Relaxed structures: PdNiSi2

Shear strain was applied to PdNiSi2 between [001] and [100]. The strain is the decrease of the right angle between them, in hundredths of a radian. Indices refer to the conventional cell of the ordered crystal (Pmn21). Only the atoms relaxed in the strained cells.

PdNiSi2 (Pmn21), +1.8% shear strain between [001] and [100], relaxed in PBE:
{"group": "Pc", "cell": {"a": 3.414, "b": 5.429, "c": 6.779, "beta": 119.21}, "sites": [["Ni", "2a", 0.1939, 0.2451, 0.6939], ["Pd", "2a", 0.3135, 0.2598, 0.314], ["Si", "2a", 0.5775, 0.0686, 0.074], ["Si", "2a", 0.9151, 0.4187, 0.9181]]}

PdNiSi2 (Pmn21), +3.6% shear strain between [001] and [100], relaxed in PBE:
{"group": "Pc", "cell": {"a": 3.415, "b": 5.429, "c": 6.726, "beta": 118.43}, "sites": [["Ni", "2a", 0.1941, 0.2451, 0.6941], ["Pd", "2a", 0.3128, 0.2599, 0.3137], ["Si", "2a", 0.5809, 0.0682, 0.074], ["Si", "2a", 0.9122, 0.4189, 0.9182]]}

PdNiSi2 (Pmn21), +5.4% shear strain between [001] and [100], relaxed in PBE:
{"group": "Pc", "cell": {"a": 3.416, "b": 5.429, "c": 6.673, "beta": 117.64}, "sites": [["Ni", "2a", 0.1944, 0.245, 0.6945], ["Pd", "2a", 0.3118, 0.2599, 0.3133], ["Si", "2a", 0.5846, 0.0675, 0.074], ["Si", "2a", 0.9092, 0.4193, 0.9183]]}
